Relaxed structures: Al2O3

Biaxial strain was applied to Al2O3 in the (001) plane. Positive strain is tensile. The atoms and the rest of the lattice relaxed, so that the only stress is the imposed one.

Al2O3 (C2/m), +1.5% biaxial strain in the (001) plane, relaxed in PBE (VASP):
{"group": "C2/m", "cell": {"a": 12.107, "b": 2.985, "c": 5.636, "beta": 104.22}, "sites": [["Al", "4i", 0.0878, 0, 0.7928], ["Al", "4i", 0.1577, 0.5, 0.316], ["O", "4i", 0.0045, 0.5, 0.7406], ["O", "4i", 0.1574, 0, 0.1084], ["O", "4i", 0.1745, 0, 0.5702]]}

Al2O3 (C2/m), +3% biaxial strain in the (001) plane, relaxed in PBE (VASP):
{"group": "C2/m", "cell": {"a": 12.286, "b": 3.029, "c": 5.608, "beta": 104.46}, "sites": [["Al", "4i", 0.086, 0, 0.7906], ["Al", "4i", 0.1574, 0.5, 0.3155], ["O", "4i", 0.0045, 0.5, 0.7396], ["O", "4i", 0.155, 0, 0.1087], ["O", "4i", 0.1752, 0, 0.5727]]}

Al2O3 (C2/m), +4.5% biaxial strain in the (001) plane, relaxed in PBE (VASP):
{"group": "C2/m", "cell": {"a": 12.465, "b": 3.074, "c": 5.585, "beta": 104.75}, "sites": [["Al", "4i", 0.0847, 0, 0.789], ["Al", "4i", 0.1569, 0.5, 0.3155], ["O", "4i", 0.0047, 0.5, 0.7391], ["O", "4i", 0.1527, 0, 0.1095], ["O", "4i", 0.1757, 0, 0.5752]]}

Al2O3 (C2/m), +4.5% biaxial strain in the (001) plane, other dimensions held, relaxed in PBE (VASP):
{"group": "C2/m", "cell": {"a": 12.465, "b": 3.074, "c": 5.686, "beta": 104.64}, "sites": [["Al", "4i", 0.0859, 0, 0.7913], ["Al", "4i", 0.1564, 0.5, 0.3159], ["O", "4i", 0.0058, 0.5, 0.7394], ["O", "4i", 0.1521, 0, 0.1101], ["O", "4i", 0.1756, 0, 0.5749]]}
